Relaxed structures: Hf3SiO

Shear strain was applied to Hf3SiO between [100] and [010]. The strain is the decrease of the right angle between them, in hundredths of a radian. Indices refer to the conventional cell of the ordered crystal (Cmcm). Only the atoms relaxed in the strained cells.

Hf3SiO (Cmcm), relaxed in PBEsol (VASP):
{"group": "Cmcm", "cell": {"a": 3.418, "b": 10.834, "c": 8.342}, "sites": [["Hf", "4c", 0, 0.0563, 0.75], ["Hf", "8f", 0, 0.3606, 0.5548], ["O", "4a", 0, 0, 0], ["Si", "4c", 0, 0.2567, 0.25]]}

Hf3SiO (Cmcm), +2.25% shear strain between [100] and [010], relaxed in r2SCAN (VASP):
{"group": "P2_1/m", "cell": {"a": 3.43, "b": 8.351, "c": 5.706, "beta": 106.2}, "sites": [["Hf", "2e", 0.0599, 0.75, 0.1149], ["Hf", "4f", 0.3537, 0.5556, 0.7181], ["O", "2a", 0, 0, 0], ["Si", "2e", 0.2592, 0.25, 0.5157]]}

Hf3SiO (Cmcm), +2.25% shear strain between [100] and [010], relaxed in PBEsol (VASP):
{"group": "P2_1/m", "cell": {"a": 3.418, "b": 8.342, "c": 5.643, "beta": 106.33}, "sites": [["Hf", "2e", 0.0591, 0.75, 0.1126], ["Hf", "4f", 0.3561, 0.5548, 0.721], ["O", "2a", 0, 0, 0], ["Si", "2e", 0.2575, 0.25, 0.5132]]}

Hf3SiO (Cmcm), +4.5% shear strain between [100] and [010], relaxed in r2SCAN (VASP):
{"group": "P2_1/m", "cell": {"a": 3.431, "b": 8.351, "c": 5.67, "beta": 105.01}, "sites": [["Hf", "2e", 0.0624, 0.75, 0.1149], ["Hf", "4f", 0.3482, 0.5556, 0.7176], ["O", "2a", 0, 0, 0], ["Si", "2e", 0.2602, 0.25, 0.5155]]}

Hf3SiO (Cmcm), +4.5% shear strain between [100] and [010], relaxed in PBEsol (VASP):
{"group": "P2_1/m", "cell": {"a": 3.419, "b": 8.342, "c": 5.607, "beta": 105.15}, "sites": [["Hf", "2e", 0.062, 0.75, 0.1126], ["Hf", "4f", 0.3514, 0.5547, 0.7206], ["O", "2a", 0, 0, 0], ["Si", "2e", 0.2581, 0.25, 0.5129]]}

Hf3SiO (Cmcm), +6.75% shear strain between [100] and [010], relaxed in r2SCAN (VASP):
{"group": "P2_1/m", "cell": {"a": 3.432, "b": 8.351, "c": 5.635, "beta": 103.82}, "sites": [["Hf", "2e", 0.0652, 0.75, 0.1149], ["Hf", "4f", 0.3428, 0.5555, 0.7168], ["O", "2a", 0, 0, 0], ["Si", "2e", 0.261, 0.25, 0.515]]}

Hf3SiO (Cmcm), +6.75% shear strain between [100] and [010], relaxed in PBEsol (VASP):
{"group": "P2_1/m", "cell": {"a": 3.42, "b": 8.342, "c": 5.572, "beta": 103.96}, "sites": [["Hf", "2e", 0.0651, 0.75, 0.1126], ["Hf", "4f", 0.3467, 0.5545, 0.7198], ["O", "2a", 0, 0, 0], ["Si", "2e", 0.2583, 0.25, 0.5123]]}
